Relaxed structures: Cu3SbS4

In Cu3SbS4, one Sb atom in 4 was replaced by Ge or W. All runs used one cell of 32 atoms, in which the atoms and the lattice relaxed.

Cu3SbS4 (P-43m), relaxed in GAM (VASP):
{"group": "P-43m", "cell": {"a": 5.486}, "sites": [["Cu", "3c", 0, 0.5, 0.5], ["S", "4e", 0.2521, 0.2521, 0.2521], ["Sb", "1a", 0, 0, 0]]}

Ge substituting for Sb in Cu3SbS4 (P-43m), 1 in 4, relaxed in r2SCAN (VASP):
{"group": "I-43m", "cell": {"a": 10.68}, "sites": [["Cu", "24g", 0.0005, 0.2466, 0.2466], ["Ge", "2a", 0, 0, 0], ["S", "8c", 0.1228, 0.1228, 0.8772], ["S", "24g", 0.1306, 0.3667, 0.6333], ["Sb", "6b", 0, 0, 0.5]]}

Ge substituting for Sb in Cu3SbS4 (P-43m), 1 in 4, relaxed in PBEsol (VASP):
{"group": "I-43m", "cell": {"a": 10.601}, "sites": [["Cu", "24g", 0.0004, 0.2469, 0.2469], ["Ge", "2a", 0, 0, 0], ["S", "8c", 0.124, 0.124, 0.876], ["S", "24g", 0.1324, 0.365, 0.635], ["Sb", "6b", 0, 0, 0.5]]}

Ge substituting for Sb in Cu3SbS4 (P-43m), 1 in 4, relaxed in GAM (VASP):
{"group": "I-43m", "cell": {"a": 10.911}, "sites": [["Cu", "24g", 0.001, 0.2453, 0.2453], ["Ge", "2a", 0, 0, 0], ["S", "8c", 0.1201, 0.1201, 0.8799], ["S", "24g", 0.125, 0.3727, 0.6273], ["Sb", "6b", 0, 0, 0.5]]}

W substituting for Sb in Cu3SbS4 (P-43m), 1 in 4, relaxed in r2SCAN (VASP):
{"group": "I-43m", "cell": {"a": 10.707}, "sites": [["Cu", "24g", 0.0015, 0.2504, 0.7496], ["S", "8c", 0.1209, 0.1209, 0.8791], ["S", "24g", 0.1325, 0.1325, 0.3651], ["Sb", "6b", 0, 0, 0.5], ["W", "2a", 0, 0, 0]]}

W substituting for Sb in Cu3SbS4 (P-43m), 1 in 4, relaxed in PBEsol (VASP):
{"group": "I-43m", "cell": {"a": 10.627}, "sites": [["Cu", "24g", 0.002, 0.2502, 0.7498], ["S", "8c", 0.1218, 0.1218, 0.8782], ["S", "24g", 0.1338, 0.1338, 0.3638], ["Sb", "6b", 0, 0, 0.5], ["W", "2a", 0, 0, 0]]}

W substituting for Sb in Cu3SbS4 (P-43m), 1 in 4, relaxed in GAM (VASP):
{"group": "I-43m", "cell": {"a": 10.997}, "sites": [["Cu", "24g", 0.0053, 0.2547, 0.2547], ["S", "8c", 0.1164, 0.1164, 0.8836], ["S", "24g", 0.128, 0.128, 0.3704], ["Sb", "6b", 0, 0, 0.5], ["W", "2a", 0, 0, 0]]}
